Crystal record: IrRh4 (R-3m)

The starting structure is a calculated one from the Alexandria database (agm003298170).

Method
The geometry is from r2SCAN (our DFT code, 500 eV cutoff) under symmetry constraints. Single-point runs followed with the hybrid HSE06 (our DFT code). Values from PBEsol (our DFT code) and the machine-learned potential PET-OMAD-S follow a separate relaxation.

Computing times, on virtual CPUs of a shared AMD EPYC server
Method | k-points | One run
r2SCAN (our DFT code) | 15×15×15 | 1.8 min on 1 CPU
r2SCAN (VASP) | 15×15×15 | not given
PBEsol (our DFT code) | 15×15×15 | 75 s on 1 CPU
r2SCAN (our DFT code, second run) | 15×15×15 | 78 s on 2 CPUs
HSE06 (our DFT code) | 14×14×14 | 56 s on 16 CPUs
PET-OMAD-S | n/a | under 1 s on 1 CPU
One run is the wall time to compute the 5-atom cell from scratch, at fixed geometry with those k-points, plus any analysis of its bands, orbitals and charges, which differs between methods.

HSE06 tends to make a metal's bands too wide and its moments too large, so a GGA is often nearer to measurement. The density of states is a broadened average over interpolated bands, and can be 20% or more from the value at the Fermi level itself.

Properties
Property | Method and value
Formation energy (eV/atom) | r2SCAN gives −0.009, PBEsol gives −0.008, PET-OMAD-S gives −0.008
Volume per atom (Å³) | r2SCAN gives 13.82, PBEsol gives 13.61, PET-OMAD-S gives 13.61
Bulk modulus (GPa) | PBEsol gives 315, PET-OMAD-S gives 295
Density of states at E_F (states/eV per atom) | r2SCAN gives 1.19, HSE06 gives 0.90, PBEsol gives 1.21
Shear modulus (GPa) | PBEsol gives 188, PET-OMAD-S gives 195
Debye temperature from elasticity (K) | PBEsol gives 495, PET-OMAD-S gives 502
Highest phonon at Γ (cm⁻¹) | PBEsol gives 243, PET-OMAD-S gives 236

It has no band gap in r2SCAN, and the states at the Fermi level are mainly Rh d. It has none in HSE06 either.

Stability
At 0 K, PBEsol finds no imaginary vibration at the zone centre.

Structure
data_IrRh4
_symmetry_space_group_name_H-M 'R-3m'
_symmetry_Int_Tables_number 166
_cell_length_a 2.693
_cell_length_b 2.693
_cell_length_c 32.997
_cell_angle_alpha 90
_cell_angle_beta 90
_cell_angle_gamma 120
loop_
_atom_site_label
_atom_site_fract_x
_atom_site_fract_y
_atom_site_fract_z
Rh1 0 0 0.1999
Rh2 0 0 0.4
Ir1 0 0 0